Relaxed structures: NiRuCu3

Shear strain was applied to NiRuCu3 between [010] and [100]. The strain is the decrease of the right angle between them, in hundredths of a radian. Indices refer to the conventional cell of the ordered crystal (Imm2). Only the atoms relaxed in the strained cells.

NiRuCu3 (Imm2), relaxed in HSE06:
{"group": "Imm2", "cell": {"a": 2.521, "b": 3.697, "c": 12.808}, "sites": [["Cu", "2a", 0, 0, 0.0029], ["Cu", "2a", 0, 0, 0.4018], ["Cu", "2a", 0, 0, 0.5976], ["Ni", "2a", 0, 0, 0.2028], ["Ru", "2a", 0, 0, 0.7949]]}

NiRuCu3 (Imm2), relaxed in HISS:
{"group": "Imm2", "cell": {"a": 2.51, "b": 3.699, "c": 12.764}, "sites": [["Cu", "2a", 0, 0, 0.003], ["Cu", "2a", 0, 0, 0.4016], ["Cu", "2a", 0, 0, 0.5978], ["Ni", "2a", 0, 0, 0.2028], ["Ru", "2a", 0, 0, 0.7949]]}

NiRuCu3 (Imm2), +1.12% shear strain between [010] and [100], relaxed in r2SCAN:
{"group": "C2", "cell": {"a": 4.407, "b": 12.775, "c": 2.523, "beta": 124.28}, "sites": [["Cu", "2a", 0, 0.0031, 0], ["Cu", "2a", 0, 0.4034, 0], ["Cu", "2a", 0, 0.5975, 0], ["Ni", "2a", 0, 0.2, 0], ["Ru", "2a", 0, 0.796, 0]]}

NiRuCu3 (Imm2), +1.12% shear strain between [010] and [100], relaxed in PBEsol:
{"group": "C2", "cell": {"a": 4.389, "b": 12.728, "c": 2.516, "beta": 124.33}, "sites": [["Cu", "2a", 0, 0.0029, 0], ["Cu", "2a", 0, 0.4032, 0], ["Cu", "2a", 0, 0.5977, 0], ["Ni", "2a", 0, 0.2, 0], ["Ru", "2a", 0, 0.7962, 0]]}

NiRuCu3 (Imm2), +1.12% shear strain between [010] and [100], relaxed in HSE06:
{"group": "C2", "cell": {"a": 4.45, "b": 12.813, "c": 2.522, "beta": 123.88}, "sites": [["Cu", "2b", 0, 0.0028, 0.5], ["Cu", "2b", 0, 0.4018, 0.5], ["Cu", "2b", 0, 0.5976, 0.5], ["Ni", "2b", 0, 0.2028, 0.5], ["Ru", "2b", 0, 0.7949, 0.5]]}

NiRuCu3 (Imm2), +1.12% shear strain between [010] and [100], relaxed in HISS:
{"group": "C2", "cell": {"a": 4.445, "b": 12.774, "c": 2.511, "beta": 123.75}, "sites": [["Cu", "2a", 0, 0.0029, 0], ["Cu", "2a", 0, 0.4016, 0], ["Cu", "2a", 0, 0.5978, 0], ["Ni", "2a", 0, 0.2028, 0], ["Ru", "2a", 0, 0.7948, 0]]}

NiRuCu3 (Imm2), +2.25% shear strain between [010] and [100], relaxed in r2SCAN:
{"group": "C2", "cell": {"a": 4.383, "b": 12.775, "c": 2.523, "beta": 123.84}, "sites": [["Cu", "2a", 0, 0.0031, 0], ["Cu", "2a", 0, 0.4034, 0], ["Cu", "2a", 0, 0.5975, 0], ["Ni", "2a", 0, 0.2, 0], ["Ru", "2a", 0, 0.796, 0]]}

NiRuCu3 (Imm2), +2.25% shear strain between [010] and [100], relaxed in PBEsol:
{"group": "C2", "cell": {"a": 4.366, "b": 12.728, "c": 2.516, "beta": 123.9}, "sites": [["Cu", "2a", 0, 0.0029, 0], ["Cu", "2a", 0, 0.4032, 0], ["Cu", "2a", 0, 0.5977, 0], ["Ni", "2a", 0, 0.2, 0], ["Ru", "2a", 0, 0.7962, 0]]}

NiRuCu3 (Imm2), +2.25% shear strain between [010] and [100], relaxed in HSE06:
{"group": "C2", "cell": {"a": 4.427, "b": 12.813, "c": 2.522, "beta": 123.44}, "sites": [["Cu", "2a", 0, 0.0028, 0], ["Cu", "2a", 0, 0.4018, 0], ["Cu", "2a", 0, 0.5976, 0], ["Ni", "2a", 0, 0.2028, 0], ["Ru", "2a", 0, 0.7949, 0]]}

NiRuCu3 (Imm2), +2.25% shear strain between [010] and [100], relaxed in HISS:
{"group": "C2", "cell": {"a": 4.422, "b": 12.774, "c": 2.511, "beta": 123.31}, "sites": [["Cu", "2a", 0, 0.0029, 0], ["Cu", "2a", 0, 0.4017, 0], ["Cu", "2a", 0, 0.5978, 0], ["Ni", "2a", 0, 0.2028, 0], ["Ru", "2a", 0, 0.7948, 0]]}

NiRuCu3 (Imm2), +3.38% shear strain between [010] and [100], relaxed in r2SCAN:
{"group": "C2", "cell": {"a": 4.36, "b": 12.775, "c": 2.523, "beta": 123.4}, "sites": [["Cu", "2a", 0, 0.003, 0], ["Cu", "2a", 0, 0.4035, 0], ["Cu", "2a", 0, 0.5975, 0], ["Ni", "2a", 0, 0.2, 0], ["Ru", "2a", 0, 0.796, 0]]}

NiRuCu3 (Imm2), +3.38% shear strain between [010] and [100], relaxed in PBEsol:
{"group": "C2", "cell": {"a": 4.342, "b": 12.728, "c": 2.516, "beta": 123.46}, "sites": [["Cu", "2a", 0, 0.0029, 0], ["Cu", "2a", 0, 0.4032, 0], ["Cu", "2a", 0, 0.5977, 0], ["Ni", "2a", 0, 0.2, 0], ["Ru", "2a", 0, 0.7962, 0]]}

NiRuCu3 (Imm2), +3.38% shear strain between [010] and [100], relaxed in HSE06:
{"group": "C2", "cell": {"a": 4.403, "b": 12.813, "c": 2.522, "beta": 122.99}, "sites": [["Cu", "2a", 0, 0.0028, 0], ["Cu", "2a", 0, 0.4019, 0], ["Cu", "2a", 0, 0.5977, 0], ["Ni", "2a", 0, 0.2027, 0], ["Ru", "2a", 0, 0.7949, 0]]}

NiRuCu3 (Imm2), +3.38% shear strain between [010] and [100], relaxed in HISS:
{"group": "C2", "cell": {"a": 4.398, "b": 12.774, "c": 2.512, "beta": 122.86}, "sites": [["Cu", "2a", 0, 0.0029, 0], ["Cu", "2a", 0, 0.4017, 0], ["Cu", "2a", 0, 0.5978, 0], ["Ni", "2a", 0, 0.2028, 0], ["Ru", "2a", 0, 0.7948, 0]]}
